Cs2Ni4O7 (P-31m)

The starting structure is that of Rb2In4O7 (P-31m), with In replaced by Ni, and Rb replaced by Cs.

VASP relaxed the atoms and the lattice in PBE+U, with PBE PAW potentials (O, Ni_pv, Cs_sv), a 520 eV cutoff, Gaussian smearing of 0.05 eV, U = 6.2 eV on Ni d and 5×5×2 k-points along the computed cell's own vectors. r2SCAN was run once at that geometry, with no U, from the same starting spins. The spins are collinear and spin–orbit coupling is left out, so no moment has an orbital part. An atom's moment is the part within a sphere round it, so the atoms' moments needn't add up to the cell's. In a test, such moments on V to Ni lay typically 0.2 to 0.4 μB from measured ordered moments. In a test, a search of spin orders like the one below ended with antiparallel spins for three in four known antiferromagnets, and with parallel ones for seven in eight ferromagnets.

Computing times, on virtual CPUs of a shared server
Method | k-points | Work | Runs | Total CPU time
PBE+U (VASP) | 5×5×2 | 1 cell of 26 atoms, relaxed | 18 | 16 h
r2SCAN (VASP) | 5×5×2 | 1 cell of 26 atoms, fixed geometry | 1 | 2.2 h
A total includes any relaxation, mostly from another method's geometry, and further runs for band edges, spin states, other properties or references, whose cells and meshes can differ.

In a metal, r2SCAN tends to overstate moments. The PBE+U formation energy is against the pure elements, each relaxed by the same method but with no U on Ni. It includes the fitted corrections of Wang et al. (2021) that the Materials Project uses: −0.687 eV for each O and −2.541 eV for each Ni. In a test on known compounds, such values lay typically 0.05 eV per atom from measured enthalpies, and over 0.18 in one case of ten. It doesn't show whether the crystal is stable against other compounds.

Property | Method and value
Net spin moment of the 26-atom cell | PBE+U gives 0.00 μB, r2SCAN gives 0.00 μB
Formation energy | PBE+U gives −0.942 eV/atom
Volume | PBE+U gives 13.64 Å³ per atom

In PBE+U the state given has antiparallel spins that cancel, and no gap or one of under 0.1 eV. Its spins started with sizes of 3 μB on Ni. The cell was doubled to hold this order. The crystal was first relaxed from a start with parallel spins, and two other patterns of signs were then tried at that geometry. The lower lay 141 meV per atom of Ni below the first state, so it was relaxed in its turn and is the one given. The first had parallel spins, with a net moment of 16.00 μB for this cell. An order that wasn't tried may lie lower. The relaxation kept the symmetry of the atoms and their starting spins. Any distortions of under 0.02 Å were then averaged out.

The crystal is trigonal (P-31m). Its 26-atom cell in POSCAR format:
Cs2Ni4O7
1.0
5.4212 0 0
-2.7106 4.6949 0
0 0 13.9346
O Ni Cs
14 8 4
Direct
0.3329 0 0.3268
0.6671 0.6671 0.3268
0.3329 0.3329 0.1732
0 0.6671 0.1732
0 0.3329 0.3268
0 0 0
0.6671 0 0.1732
0.3329 0 0.8268
0.6671 0.6671 0.8268
0.3329 0.3329 0.6732
0 0.6671 0.6732
0 0.3329 0.8268
0 0 0.5
0.6671 0 0.6732
0 0 0.363
0.6667 0.3333 0.25
0 0 0.137
0.3333 0.6667 0.25
0 0 0.863
0.6667 0.3333 0.75
0 0 0.637
0.3333 0.6667 0.75
0.3333 0.6667 0
0.6667 0.3333 0
0.3333 0.6667 0.5
0.6667 0.3333 0.5

Spin moments in μB, in the same order of atoms:
PBE+U: 0.38 0.38 0.38 0.38 0.38 0.00 0.38 −0.38 −0.38 −0.38 −0.38 −0.38 0.00 −0.38 1.99 −1.65 1.99 −1.65 −1.99 1.65 −1.99 1.65 0.00 0.00 0.00 0.00
r2SCAN: 0.31 0.31 0.31 0.31 0.31 0.00 0.31 −0.31 −0.31 −0.31 −0.31 −0.31 0.00 −0.31 1.80 −1.27 1.80 −1.27 −1.80 1.27 −1.80 1.27 0.00 0.00 0.00 0.00